Relaxed structures: Li2WO4

Biaxial strain was applied to Li2WO4 in the (001) plane. Positive strain is tensile. The atoms and the rest of the lattice relaxed, so that the only stress is the imposed one.

Li2WO4 (Fd-3m), -2.4% biaxial strain in the (001) plane, relaxed in PBEsol (VASP):
{"group": "I4_1/amd", "origin": 2, "cell": {"a": 5.823, "c": 8.675}, "sites": [["Li", "8d", 0, 0, 0.5], ["O", "16h", 0, 0.0009, 0.7535], ["W", "4a", 0, 0.25, 0.875]]}

Li2WO4 (Fd-3m), -1.2% biaxial strain in the (001) plane, relaxed in PBEsol (VASP):
{"group": "I4_1/amd", "origin": 2, "cell": {"a": 5.894, "c": 8.55}, "sites": [["Li", "8d", 0, 0, 0.5], ["O", "16h", 0, 0.0025, 0.7528], ["W", "4a", 0, 0.25, 0.875]]}

Li2WO4 (Fd-3m), +1.2% biaxial strain in the (001) plane, relaxed in PBEsol (VASP):
{"group": "I4_1/amd", "origin": 2, "cell": {"a": 6.038, "c": 8.337}, "sites": [["Li", "8d", 0, 0, 0.5], ["O", "16h", 0, 0.0061, 0.7516], ["W", "4a", 0, 0.25, 0.875]]}

Li2WO4 (Fd-3m), +2.4% biaxial strain in the (001) plane, relaxed in PBEsol (VASP):
{"group": "I4_1/amd", "origin": 2, "cell": {"a": 6.109, "c": 8.247}, "sites": [["Li", "8d", 0, 0, 0.5], ["O", "16h", 0, 0.0081, 0.751], ["W", "4a", 0, 0.25, 0.875]]}

Li2WO4 (Fd-3m), +2.4% biaxial strain in the (001) plane, other dimensions held, relaxed in PBEsol (VASP):
{"group": "I4_1/amd", "origin": 2, "cell": {"a": 6.109, "c": 8.437}, "sites": [["Li", "8d", 0, 0, 0.5], ["O", "16h", 0, 0.0089, 0.7526], ["W", "4a", 0, 0.25, 0.875]]}
